Relaxed structures: Ge3Si5

One point defect at a time was put into Ge3Si5: Ge vacancy (site 1 of 3); Si-on-Ge antisite (site 1 of 3); Ge vacancy (site 3 of 3). The perfect cell has 32 atoms. Its lattice was held, and the atoms relaxed.

A neutral Ge vacancy (site 1 of 3) in Ge3Si5 (R3m), 32-atom cell, relaxed in PBEsol (GPAW):
{"group": "R3m", "cell": {"a": 7.819, "c": 38.254}, "sites": [["Ge", "3a", 0, 0, 0.1287], ["Ge", "3a", 0, 0, 0.3141], ["Ge", "9b", 0.0003, 0.5001, 0.1271], ["Ge", "9b", 0.01, 0.505, 0.3125], ["Ge", "9b", 0.1674, 0.3347, 0.8969], ["Si", "3a", 0, 0, 0.0639], ["Si", "3a", 0, 0, 0.3773], ["Si", "3a", 0, 0, 0.571], ["Si", "3a", 0, 0, 0.8149], ["Si", "3a", 0, 0, 0.8763], ["Si", "9b", 0.0017, 0.5008, 0.3766], ["Si", "9b", 0.1667, 0.3335, 0.397], ["Si", "9b", 0.1668, 0.3337, 0.9594], ["Si", "9b", 0.1687, 0.3374, 0.1495], ["Si", "9b", 0.173, 0.3461, 0.2116]]}

A neutral Si-on-Ge antisite (site 1 of 3) in Ge3Si5 (R3m), 32-atom cell, relaxed in PBEsol (GPAW):
{"group": "R3m", "cell": {"a": 7.819, "c": 38.254}, "sites": [["Ge", "3a", 0, 0, 0.1254], ["Ge", "3a", 0, 0, 0.3127], ["Ge", "9b", 0, 0.5, 0.1251], ["Ge", "9b", 0, 0.5, 0.5621], ["Ge", "9b", 0.0007, 0.5004, 0.3126], ["Si", "3a", 0, 0, 0.0621], ["Si", "3a", 0, 0, 0.3758], ["Si", "3a", 0, 0, 0.5621], ["Si", "3a", 0, 0, 0.6239], ["Si", "3a", 0, 0, 0.813], ["Si", "3a", 0, 0, 0.8743], ["Si", "9b", 0.0001, 0.5001, 0.6249], ["Si", "9b", 0.0003, 0.5002, 0.3757], ["Si", "9b", 0.1667, 0.3333, 0.3954], ["Si", "9b", 0.167, 0.3341, 0.1465], ["Si", "9b", 0.1688, 0.3376, 0.2079]]}

A neutral Ge vacancy (site 3 of 3) in Ge3Si5 (R3m), 32-atom cell, relaxed in PBEsol (GPAW):
{"group": "R3m", "cell": {"a": 7.819, "c": 38.254}, "sites": [["Ge", "3a", 0, 0, 0.0607], ["Ge", "3a", 0, 0, 0.8129], ["Ge", "9b", 0.0015, 0.5007, 0.625], ["Ge", "9b", 0.1669, 0.3338, 0.395], ["Ge", "9b", 0.1683, 0.3367, 0.1471], ["Si", "3a", 0, 0, 0.1259], ["Si", "3a", 0, 0, 0.3124], ["Si", "3a", 0, 0, 0.3738], ["Si", "3a", 0, 0, 0.57], ["Si", "3a", 0, 0, 0.8761], ["Si", "9b", 0.0039, 0.5019, 0.3721], ["Si", "9b", 0.02, 0.51, 0.31], ["Si", "9b", 0.1667, 0.3335, 0.4583], ["Si", "9b", 0.1671, 0.3342, 0.8955], ["Si", "9b", 0.1702, 0.3404, 0.2114]]}
